Relaxed structures: HfZr2S3Se3

Biaxial strain was applied to HfZr2S3Se3 in the (001) plane. Positive strain is tensile. Indices refer to the conventional cell of the ordered crystal (Cm). On the hexagonal axes of the simpler crystal in which Zr and Hf aren't told apart, (001) is of the type {0001}. The atoms and the rest of the lattice relaxed, so that the only stress is the imposed one.

HfZr2S3Se3 (Cm), relaxed in r2SCAN+D3(BJ) (VASP):
{"group": "Cm", "cell": {"a": 19.28, "b": 3.715, "c": 6.017, "beta": 90.03}, "sites": [["Hf", "2a", 0.3332, 0, 0.0108], ["S", "2a", 0.0557, 0.5, 0.2449], ["S", "2a", 0.2239, 0, 0.2426], ["S", "2a", 0.3871, 0.5, 0.2403], ["Se", "2a", 0.111, 0, 0.7444], ["Se", "2a", 0.2786, 0.5, 0.7448], ["Se", "2a", 0.4437, 0, 0.7449], ["Zr", "2a", 0.167, 0.5, 0.0132], ["Zr", "2a", 0.4996, 0.5, 0.014]]}

HfZr2S3Se3 (Cm), relaxed in rev-vdW-DF2 (VASP):
{"group": "Cm", "cell": {"a": 19.2, "b": 3.704, "c": 5.989, "beta": 90.05}, "sites": [["Hf", "2a", 0.3332, 0, 0.0116], ["S", "2a", 0.0557, 0.5, 0.2493], ["S", "2a", 0.2237, 0, 0.2474], ["S", "2a", 0.3874, 0.5, 0.2453], ["Se", "2a", 0.1111, 0, 0.7392], ["Se", "2a", 0.2784, 0.5, 0.7395], ["Se", "2a", 0.4439, 0, 0.7395], ["Zr", "2a", 0.1669, 0.5, 0.014], ["Zr", "2a", 0.4997, 0.5, 0.0142]]}

HfZr2S3Se3 (Cm), -0.8% biaxial strain in the (001) plane, relaxed in r2SCAN+D3(BJ) (VASP):
{"group": "Cm", "cell": {"a": 19.126, "b": 3.686, "c": 6.039, "beta": 90.02}, "sites": [["Hf", "2a", 0.3332, 0, 0.0107], ["S", "2a", 0.0557, 0.5, 0.2463], ["S", "2a", 0.2239, 0, 0.2441], ["S", "2a", 0.3872, 0.5, 0.2418], ["Se", "2a", 0.111, 0, 0.7431], ["Se", "2a", 0.2786, 0.5, 0.7437], ["Se", "2a", 0.4438, 0, 0.7437], ["Zr", "2a", 0.167, 0.5, 0.013], ["Zr", "2a", 0.4997, 0.5, 0.0136]]}

HfZr2S3Se3 (Cm), -0.8% biaxial strain in the (001) plane, relaxed in rev-vdW-DF2 (VASP):
{"group": "Cm", "cell": {"a": 19.046, "b": 3.674, "c": 6.011, "beta": 90.04}, "sites": [["Hf", "2a", 0.3332, 0, 0.0115], ["S", "2a", 0.0557, 0.5, 0.2507], ["S", "2a", 0.2237, 0, 0.2489], ["S", "2a", 0.3874, 0.5, 0.2468], ["Se", "2a", 0.1111, 0, 0.7379], ["Se", "2a", 0.2784, 0.5, 0.7383], ["Se", "2a", 0.4439, 0, 0.7382], ["Zr", "2a", 0.1669, 0.5, 0.0137], ["Zr", "2a", 0.4997, 0.5, 0.0139]]}

HfZr2S3Se3 (Cm), +0.8% biaxial strain in the (001) plane, relaxed in r2SCAN+D3(BJ) (VASP):
{"group": "Cm", "cell": {"a": 19.434, "b": 3.745, "c": 5.995, "beta": 90.03}, "sites": [["Hf", "2a", 0.3332, 0, 0.0108], ["S", "2a", 0.0557, 0.5, 0.2436], ["S", "2a", 0.224, 0, 0.2411], ["S", "2a", 0.3871, 0.5, 0.2389], ["Se", "2a", 0.111, 0, 0.7457], ["Se", "2a", 0.2786, 0.5, 0.7459], ["Se", "2a", 0.4437, 0, 0.7462], ["Zr", "2a", 0.167, 0.5, 0.0134], ["Zr", "2a", 0.4996, 0.5, 0.0143]]}

HfZr2S3Se3 (Cm), +0.8% biaxial strain in the (001) plane, relaxed in rev-vdW-DF2 (VASP):
{"group": "Cm", "cell": {"a": 19.353, "b": 3.733, "c": 5.968, "beta": 90.05}, "sites": [["Hf", "2a", 0.3332, 0, 0.0116], ["S", "2a", 0.0557, 0.5, 0.2479], ["S", "2a", 0.2238, 0, 0.2459], ["S", "2a", 0.3873, 0.5, 0.2438], ["Se", "2a", 0.1111, 0, 0.7406], ["Se", "2a", 0.2784, 0.5, 0.7406], ["Se", "2a", 0.4439, 0, 0.7408], ["Zr", "2a", 0.1669, 0.5, 0.0143], ["Zr", "2a", 0.4997, 0.5, 0.0146]]}

HfZr2S3Se3 (Cm), +1.6% biaxial strain in the (001) plane, relaxed in r2SCAN+D3(BJ) (VASP):
{"group": "Cm", "cell": {"a": 19.589, "b": 3.775, "c": 5.972, "beta": 90.03}, "sites": [["Hf", "2a", 0.3332, 0, 0.0109], ["S", "2a", 0.0557, 0.5, 0.2421], ["S", "2a", 0.224, 0, 0.2397], ["S", "2a", 0.3871, 0.5, 0.2375], ["Se", "2a", 0.111, 0, 0.747], ["Se", "2a", 0.2786, 0.5, 0.747], ["Se", "2a", 0.4437, 0, 0.7475], ["Zr", "2a", 0.1671, 0.5, 0.0136], ["Zr", "2a", 0.4996, 0.5, 0.0147]]}

HfZr2S3Se3 (Cm), +1.6% biaxial strain in the (001) plane, relaxed in rev-vdW-DF2 (VASP):
{"group": "Cm", "cell": {"a": 19.507, "b": 3.763, "c": 5.946, "beta": 90.05}, "sites": [["Hf", "2a", 0.3332, 0, 0.0117], ["S", "2a", 0.0557, 0.5, 0.2464], ["S", "2a", 0.2238, 0, 0.2444], ["S", "2a", 0.3873, 0.5, 0.2423], ["Se", "2a", 0.111, 0, 0.7419], ["Se", "2a", 0.2784, 0.5, 0.7417], ["Se", "2a", 0.4439, 0, 0.7421], ["Zr", "2a", 0.1669, 0.5, 0.0146], ["Zr", "2a", 0.4997, 0.5, 0.015]]}

HfZr2S3Se3 (Cm), +1.6% biaxial strain in the (001) plane, other dimensions held, relaxed in r2SCAN+D3(BJ) (VASP):
{"group": "Cm", "cell": {"a": 19.589, "b": 3.775, "c": 6.018, "beta": 90.03}, "sites": [["Hf", "2a", 0.3332, 0, 0.0108], ["S", "2a", 0.0557, 0.5, 0.2406], ["S", "2a", 0.224, 0, 0.238], ["S", "2a", 0.3871, 0.5, 0.2359], ["Se", "2a", 0.111, 0, 0.7486], ["Se", "2a", 0.2786, 0.5, 0.7486], ["Se", "2a", 0.4438, 0, 0.7492], ["Zr", "2a", 0.167, 0.5, 0.0135], ["Zr", "2a", 0.4996, 0.5, 0.0147]]}

HfZr2S3Se3 (Cm), +1.6% biaxial strain in the (001) plane, other dimensions held, relaxed in rev-vdW-DF2 (VASP):
{"group": "Cm", "cell": {"a": 19.507, "b": 3.763, "c": 5.989, "beta": 90.05}, "sites": [["Hf", "2a", 0.3332, 0, 0.0116], ["S", "2a", 0.0557, 0.5, 0.2449], ["S", "2a", 0.2238, 0, 0.2428], ["S", "2a", 0.3873, 0.5, 0.2408], ["Se", "2a", 0.111, 0, 0.7435], ["Se", "2a", 0.2784, 0.5, 0.7433], ["Se", "2a", 0.4439, 0, 0.7438], ["Zr", "2a", 0.1669, 0.5, 0.0144], ["Zr", "2a", 0.4997, 0.5, 0.015]]}
